Relaxed structures: RhAu8

A uniaxial stress strained RhAu8 along [001]. Positive strain is tensile. The atoms and the rest of the lattice relaxed, so that the only stress is the imposed one.

RhAu8 (I4/mmm), relaxed in SOGGA (VASP):
{"group": "I4/mmm", "cell": {"a": 8.532, "c": 4.04}, "sites": [["Au", "8h", 0.1642, 0.1642, 0.5], ["Au", "8i", 0, 0.3308, 0], ["Rh", "2a", 0, 0, 0]]}

RhAu8 (I4/mmm), -3% uniaxial strain along [001], relaxed in r2SCAN (VASP):
{"group": "I4/mmm", "cell": {"a": 8.759, "c": 4.011}, "sites": [["Au", "8h", 0.1637, 0.1637, 0.5], ["Au", "8i", 0, 0.3305, 0], ["Rh", "2a", 0, 0, 0]]}

RhAu8 (I4/mmm), -3% uniaxial strain along [001], relaxed in PBEsol (VASP):
{"group": "I4/mmm", "cell": {"a": 8.696, "c": 3.941}, "sites": [["Au", "8h", 0.164, 0.164, 0.5], ["Au", "8i", 0, 0.3307, 0], ["Rh", "2a", 0, 0, 0]]}

RhAu8 (I4/mmm), -3% uniaxial strain along [001], relaxed in SOGGA (VASP):
{"group": "I4/mmm", "cell": {"a": 8.657, "c": 3.918}, "sites": [["Au", "8h", 0.1641, 0.1641, 0.5], ["Au", "8i", 0, 0.3308, 0], ["Rh", "2a", 0, 0, 0]]}

RhAu8 (I4/mmm), -1.5% uniaxial strain along [001], relaxed in r2SCAN (VASP):
{"group": "I4/mmm", "cell": {"a": 8.695, "c": 4.073}, "sites": [["Au", "8h", 0.1638, 0.1638, 0.5], ["Au", "8i", 0, 0.3305, 0], ["Rh", "2a", 0, 0, 0]]}

RhAu8 (I4/mmm), -1.5% uniaxial strain along [001], relaxed in PBEsol (VASP):
{"group": "I4/mmm", "cell": {"a": 8.632, "c": 4.002}, "sites": [["Au", "8h", 0.1641, 0.1641, 0.5], ["Au", "8i", 0, 0.3307, 0], ["Rh", "2a", 0, 0, 0]]}

RhAu8 (I4/mmm), -1.5% uniaxial strain along [001], relaxed in SOGGA (VASP):
{"group": "I4/mmm", "cell": {"a": 8.593, "c": 3.979}, "sites": [["Au", "8h", 0.1642, 0.1642, 0.5], ["Au", "8i", 0, 0.3308, 0], ["Rh", "2a", 0, 0, 0]]}

RhAu8 (I4/mmm), +1.5% uniaxial strain along [001], relaxed in r2SCAN (VASP):
{"group": "I4/mmm", "cell": {"a": 8.575, "c": 4.197}, "sites": [["Au", "8h", 0.164, 0.164, 0.5], ["Au", "8i", 0, 0.3305, 0], ["Rh", "2a", 0, 0, 0]]}

RhAu8 (I4/mmm), +1.5% uniaxial strain along [001], relaxed in PBEsol (VASP):
{"group": "I4/mmm", "cell": {"a": 8.513, "c": 4.124}, "sites": [["Au", "8h", 0.1642, 0.1642, 0.5], ["Au", "8i", 0, 0.3307, 0], ["Rh", "2a", 0, 0, 0]]}

RhAu8 (I4/mmm), +1.5% uniaxial strain along [001], relaxed in SOGGA (VASP):
{"group": "I4/mmm", "cell": {"a": 8.475, "c": 4.1}, "sites": [["Au", "8h", 0.1643, 0.1643, 0.5], ["Au", "8i", 0, 0.3308, 0], ["Rh", "2a", 0, 0, 0]]}

RhAu8 (I4/mmm), +3% uniaxial strain along [001], relaxed in r2SCAN (VASP):
{"group": "I4/mmm", "cell": {"a": 8.524, "c": 4.26}, "sites": [["Au", "8h", 0.1641, 0.1641, 0.5], ["Au", "8i", 0, 0.3305, 0], ["Rh", "2a", 0, 0, 0]]}

RhAu8 (I4/mmm), +3% uniaxial strain along [001], relaxed in PBEsol (VASP):
{"group": "I4/mmm", "cell": {"a": 8.461, "c": 4.184}, "sites": [["Au", "8h", 0.1643, 0.1643, 0.5], ["Au", "8i", 0, 0.3308, 0], ["Rh", "2a", 0, 0, 0]]}

RhAu8 (I4/mmm), +3% uniaxial strain along [001], relaxed in SOGGA (VASP):
{"group": "I4/mmm", "cell": {"a": 8.423, "c": 4.161}, "sites": [["Au", "8h", 0.1644, 0.1644, 0.5], ["Au", "8i", 0, 0.3309, 0], ["Rh", "2a", 0, 0, 0]]}

RhAu8 (I4/mmm), +3% uniaxial strain along [001], other dimensions held, relaxed in r2SCAN (VASP):
{"group": "I4/mmm", "cell": {"a": 8.633, "c": 4.26}, "sites": [["Au", "8h", 0.1638, 0.1638, 0.5], ["Au", "8i", 0, 0.3302, 0], ["Rh", "2a", 0, 0, 0]]}

RhAu8 (I4/mmm), +3% uniaxial strain along [001], other dimensions held, relaxed in PBEsol (VASP):
{"group": "I4/mmm", "cell": {"a": 8.571, "c": 4.184}, "sites": [["Au", "8h", 0.164, 0.164, 0.5], ["Au", "8i", 0, 0.3305, 0], ["Rh", "2a", 0, 0, 0]]}

RhAu8 (I4/mmm), +3% uniaxial strain along [001], other dimensions held, relaxed in SOGGA (VASP):
{"group": "I4/mmm", "cell": {"a": 8.532, "c": 4.161}, "sites": [["Au", "8h", 0.1642, 0.1642, 0.5], ["Au", "8i", 0, 0.3307, 0], ["Rh", "2a", 0, 0, 0]]}
